KBiZr2O6 (C2/m)

The starting structure is that of NaBiTi2O6 (C2/m), with Ti replaced by Zr and Na replaced by K.

We optimised the atoms and lattice with plane-wave PBE in our DFT code, keeping the symmetry. We then ran the hybrid HSE06@PBE (GPAW) on the result. For comparison we relaxed it with the machine-learned potential MACE-MPA-0.

Computing times, on virtual CPUs of a shared Intel Xeon (Granite Rapids) server
Method | k-points | One run
PBE (our DFT code) | 5×5×4 | 54 s on 1 CPU
r2SCAN (our DFT code) | 5×5×4 | 39 s on 1 CPU
HSE06@PBE (GPAW) | 3×3×3 | not given
MACE-MPA-0 | n/a | under 1 s on 1 CPU
One run is the wall time to compute the 10-atom cell from scratch, at fixed geometry with those k-points, plus any analysis of its bands, orbitals and charges, which differs between methods.

A machine-learned potential finds that this structure, once disturbed, distorts and gains at least 6 meV per atom. The HSE06@PBE k-mesh misses a band edge, which was reached by a step of 0.48 eV along the PBE bands. Spin-orbit coupling is left out of the properties listed below, though the crystal holds Bi.

The crystal is monoclinic (C2/m). Its primitive cell in POSCAR format:
KBiZr2O6
1.0
5.1619 2.9548 -2.8974
5.1619 2.9548 2.8974
0.6119 -5.9092 0
O K Zr Bi
6 1 2 1
Direct
0.8639 0.8639 0.1952
0.1361 0.1361 0.8048
0.8941 0.3834 0.3211
0.6166 0.1059 0.6789
0.1059 0.6166 0.6789
0.3834 0.8941 0.3211
0.5 0.5 0.5
0.7748 0.7748 0.3989
0.2252 0.2252 0.6011
0 0 0

Property | Method and value
Band gap (eV) | PBE gives 3.02, HSE06@PBE gives 4.09
Formation energy (eV/atom) | PBE gives −2.504, MACE-MPA-0 gives −2.621
Volume per atom (Å³) | PBE gives 18.72, MACE-MPA-0 gives 18.93
Bulk modulus (GPa) | PBE gives 76, MACE-MPA-0 gives 87
Harmonic-mean electron mass (m_e) | PBE gives 1.327
Harmonic-mean hole mass (m_e) | PBE gives 0.72

In PBE the gap is indirect; the valence edge is mainly O p.

At 0 K, PBE finds a vibration that is very soft or unstable.